Crystal record: SrNi3O4 (P4/mmm)

SrNi3O4 was built from SrCu3O4 (P4/mmm) by replacing Cu by Ni.

We optimised the atoms and lattice with plane-wave r2SCAN in VASP, keeping the symmetry. We then ran the hybrid HSE06 (VASP) on the result. For comparison we relaxed it with PBEsol (VASP) and the machine-learned potential MACE-MPA-0.

Computing times, on virtual CPUs of a shared Intel Xeon server
Method | k-points | One run
r2SCAN (VASP) | 7×7×11 | not given
r2SCAN (GPAW) | 7×7×11 | 9.1 min on 8 CPUs
PBEsol (VASP) | 7×7×11 | not given
MS1 (VASP) | 7×7×11 | not given
HSE06 (VASP) | 6×6×10 | not given
MACE-MPA-0 | n/a | under 1 s on 1 CPU
PBEsol+DMFT (w2dynamics) | 12×8×8 | not given
One run is the wall time to compute the 8-atom cell from scratch, at fixed geometry with those k-points, plus any analysis of its bands, orbitals and charges, which differs between methods. HSE06 (VASP) takes its exact exchange from every second k-point along each axis. DMFT's k-points and times are for primitive cells, which can have fewer atoms, and one run covers its bands and all the iterations of its loop.

r2SCAN tends to overstate a metal's moments. r2SCAN often misses the gap of magnetic compounds like this one. The density of states is a broadened average over interpolated bands, and can be 20% or more from the value at the Fermi level itself. Bulk SrNi3O4 was computed with parallel spins. At its relaxed geometry under PBEsol, one antiparallel start ends within 15 meV per magnetic atom, so the true order is left open. That test may not hold for r2SCAN, which finds much larger moments.

The crystal is tetragonal, P4/mmm (No. 123), with a = 5.374 Å, c = 3.606 Å. Its sites are O 4k (0.257, 0.257, 1/2); Ni 1d (1/2, 1/2, 1/2), 2e (0, 1/2, 1/2); Sr 1a (0, 0, 0).

At 0 K, MACE-MPA-0 finds a vibration that is very soft or unstable.

Property | Method and value
Formation energy (eV/atom) | r2SCAN gives −1.483
Spin moment per atom (μB) | r2SCAN gives 0.30, PBEsol gives 0.21, HSE06 gives 0.00
Volume per atom (Å³) | r2SCAN gives 13.02, MACE-MPA-0 gives 14.61
Density of states at E_F (states/eV per atom) | r2SCAN gives 0.44, PBEsol gives 0.68

It has no band gap in r2SCAN, and the states at the Fermi level are mainly Ni d. Dynamical mean-field theory (PBEsol+DMFT in w2dynamics; U = 8.9 eV and J = 0.93 eV on Ni d; a static U of 8 eV on O p) describes the paramagnet at 600 K. Such results depend on U and J, and a gap is typically 0.6 eV off. The paramagnet is an insulator, whose states are 54% Ni d just below the gap and 84% just above. It has a gap of about 2.1 eV and unscreened d moments of up to 1.8 μB.